Relaxed structures: SrWO4

In SrWO4, one W atom in 4 was replaced by V, Mo or Ta. All runs used one cell of 24 atoms, in which the atoms and the lattice relaxed.

V substituting for W in SrWO4 (I41/a), 1 in 4, spin-polarized, relaxed in r2SCAN (VASP):
24
Lattice="-2.7046 -2.7072 6.012 2.7046 2.7072 6.012 -5.4091 5.4142 0" pbc="T T T"
O -1.383 1.961 0.954
O -3.989 3.439 1.015
Sr -5.409 2.707 3.032
W -2.704 5.414 3.01
O -1.965 1.245 3.939
O -3.457 4.127 4.009
O 0.729 1.268 4.993
O -0.729 4.146 4.993
O -4.658 1.34 5.06
O -6.16 4.074 5.06
W -5.393 0.016 6.01
W -0.016 -0.016 6.01
Sr -2.676 2.71 6.013
Sr 2.676 2.704 6.013
O -1.321 0.746 6.966
O -4.124 4.683 7.027
O -4.122 1.955 8.024
O -6.696 3.459 8.024
O 1.242 1.967 8.079
O -1.242 3.447 8.079
Sr -2.705 0 8.991
V 0 2.707 9.016
O -0.74 1.462 9.951
O -4.657 3.994 10.021

Mo substituting for W in SrWO4 (I41/a), 1 in 4, relaxed in r2SCAN (VASP):
24
Lattice="-2.7194 -2.7193 5.9767 2.7194 2.7193 5.9767 -5.4386 5.4384 0" pbc="T T T"
O -1.432 1.951 0.984
O -4.003 3.489 0.995
Sr -5.439 2.719 2.993
W -2.719 5.438 2.99
O -1.953 1.27 3.968
O -3.491 4.156 3.982
O -4.67 1.289 4.99
O 0.77 1.282 4.984
O -6.207 4.149 4.99
O -0.77 4.157 4.984
Sr -2.721 -2.717 5.977
W -5.439 0.002 5.977
Sr -2.718 2.716 5.977
W -5.439 5.436 5.977
O -1.287 0.769 6.961
O -4.155 4.668 6.972
O -4.156 1.947 7.975
O 1.269 1.953 7.982
O -6.721 3.491 7.975
O -1.269 3.486 7.982
Sr -2.719 0 8.961
Mo 0 2.719 8.963
O -0.766 1.45 9.945
O -4.667 4.002 9.959

Ta substituting for W in SrWO4 (I41/a), 1 in 4, spin-polarized, relaxed in r2SCAN (VASP):
24
Lattice="-2.7299 -2.7413 5.9401 2.7299 2.7413 5.9401 -5.4346 5.4575 0" pbc="T T T"
O -1.447 1.919 1.013
O -3.966 3.519 0.972
Ta -2.724 -0.006 2.986
Sr 0.006 2.735 2.974
O -1.873 1.316 4.008
O -3.496 4.182 3.953
O -4.626 1.239 4.943
O 0.788 1.274 4.937
O -6.256 4.206 4.943
O -0.775 4.196 4.937
W -0.019 0.019 5.936
Sr -2.699 2.747 5.949
Sr 2.712 2.723 5.949
O -4.186 4.667 6.912
O -1.27 0.81 6.953
O -4.167 1.941 7.911
O 1.31 1.891 7.899
O -6.715 3.504 7.911
O -1.298 3.579 7.899
W -5.441 2.722 8.906
Sr -2.711 5.464 8.894
O -0.845 1.413 9.948
O -4.656 4.004 9.893
W -2.699 2.71 11.876
